Relaxed structures: In

In pure In, a fraction x of the In atoms was replaced by Al. Every composition used one cell of 4 atoms, and the atoms and the lattice relaxed.

In (I4/mmm), relaxed in RPBE (GPAW) (doubtful: the k-mesh, or the interpolation on it, may be too coarse):
{"group": "I4/mmm", "cell": {"a": 3.557, "c": 4.463}, "sites": [["In", "2a", 0, 0, 0]]}

In (I4/mmm), relaxed in AM05 (SIESTA) (doubtful: the k-mesh, or the interpolation on it, may be too coarse):
{"group": "I4/mmm", "cell": {"a": 3.475, "c": 4.291}, "sites": [["In", "2a", 0, 0, 0]]}

AlIn3 (I4/mmm), unstable to distortion according to a learned potential, relaxed in PBEsol (VASP):
{"group": "I4/mmm", "cell": {"a": 4.752, "c": 8.334}, "sites": [["Al", "2a", 0, 0, 0], ["In", "2b", 0, 0, 0.5], ["In", "4d", 0, 0.5, 0.25]]}

AlIn (P4/mmm), relaxed in PBEsol (VASP):
{"group": "P4/mmm", "cell": {"a": 3.017, "c": 4.658}, "sites": [["Al", "1a", 0, 0, 0], ["In", "1d", 0.5, 0.5, 0.5]]}

AlIn (P4/mmm), relaxed in RPBE (GPAW):
{"group": "P4/mmm", "cell": {"a": 3.083, "c": 4.777}, "sites": [["Al", "1a", 0, 0, 0], ["In", "1d", 0.5, 0.5, 0.5]]}

AlIn (P4/mmm), relaxed in AM05 (SIESTA):
{"group": "P4/mmm", "cell": {"a": 3.024, "c": 4.595}, "sites": [["Al", "1a", 0, 0, 0], ["In", "1d", 0.5, 0.5, 0.5]]}

Al3In (I4/mmm), relaxed in PBEsol (VASP):
{"group": "I4/mmm", "cell": {"a": 4.137, "c": 8.71}, "sites": [["Al", "2a", 0, 0, 0], ["Al", "4d", 0, 0.5, 0.25], ["In", "2b", 0, 0, 0.5]]}

Al (I4/mmm), relaxed in RPBE (GPAW) (doubtful: the k-mesh, or the interpolation on it, may be too coarse):
{"group": "I4/mmm", "cell": {"a": 2.863, "c": 4.106}, "sites": [["Al", "2a", 0, 0, 0]]}

Al (I4/mmm), relaxed in AM05 (SIESTA) (doubtful: the k-mesh, or the interpolation on it, may be too coarse):
{"group": "I4/mmm", "cell": {"a": 2.811, "c": 4.029}, "sites": [["Al", "2a", 0, 0, 0]]}
